Relaxed structures: FePd

Films of FePd with (10-10) faces were cut to different thicknesses. Each has the bulk's composition, and bare surfaces. Indices refer to the conventional cell of the ordered crystal (R-3m). On the cubic axes of the simpler crystal in which Fe and Pd aren't told apart, (10-10) is of the type {211}. The in-plane lattice was held at the bulk's, and all atoms relaxed.

The (10-10) surface of FePd (R-3m), 3.9 Å film, spin-polarized, relaxed in PBEsol:
10
Lattice="2.6745 0 0 0 12.8577 0 0 0 16.0859" pbc="T T F"
Pd 1.337 2.099 6.61
Fe 1.337 8.612 6.715
Pd 0 10.82 7.102
Fe 0 4.176 7.489
Fe 1.337 0 8.043
Pd 1.337 6.429 8.043
Fe 0 8.681 8.597
Pd 0 2.037 8.984
Fe 1.337 4.246 9.371
Pd 1.337 10.758 9.476

The (10-10) surface of FePd (R-3m), 4.6 Å film, spin-polarized, relaxed in PBEsol:
12
Lattice="2.6745 0 0 0 12.8577 0 0 0 16.8574" pbc="T T F"
Pd 1.337 2.084 6.745
Fe 1.337 8.676 6.683
Pd 0 10.814 7.255
Fe 0 4.163 7.441
Pd 1.337 6.377 7.697
Fe 1.337 0.018 8.246
Fe 0 8.553 8.611
Pd 0 2.194 9.16
Fe 1.337 4.409 9.416
Pd 1.337 10.616 9.602
Pd 0 6.488 10.113
Fe 0 12.753 10.174

The (10-10) surface of FePd (R-3m), 5.4 Å film, spin-polarized, relaxed in PBEsol:
14
Lattice="2.6745 0 0 0 12.8577 0 0 0 17.6288" pbc="T T F"
Pd 1.337 2.214 6.486
Fe 1.337 8.653 6.789
Fe 0 4.242 7.399
Pd 0 10.771 7.407
Pd 1.337 6.402 7.829
Fe 1.337 0.014 8.148
Pd 0 2.143 8.814
Fe 0 8.572 8.814
Fe 1.337 4.271 9.481
Pd 1.337 10.742 9.8
Fe 0 0.044 10.23
Pd 0 6.373 10.222
Fe 1.337 8.491 10.84
Pd 1.337 2.072 11.143

The (10-10) surface of FePd (R-3m), 6.2 Å film, spin-polarized, relaxed in PBEsol:
16
Lattice="2.6745 0 0 0 12.8577 0 0 0 18.4003" pbc="T T F"
Pd 1.337 2.252 6.542
Fe 1.337 8.596 6.798
Pd 0 10.785 7.172
Fe 0 4.247 7.484
Pd 1.337 6.402 7.984
Fe 1.337 0.026 8.073
Fe 0 8.599 8.784
Pd 0 2.089 8.885
Pd 1.337 10.768 9.515
Fe 1.337 4.258 9.616
Fe 0 12.832 10.327
Pd 0 6.455 10.417
Fe 1.337 8.61 10.916
Pd 1.337 2.073 11.228
Fe 0 4.262 11.602
Pd 0 10.606 11.858
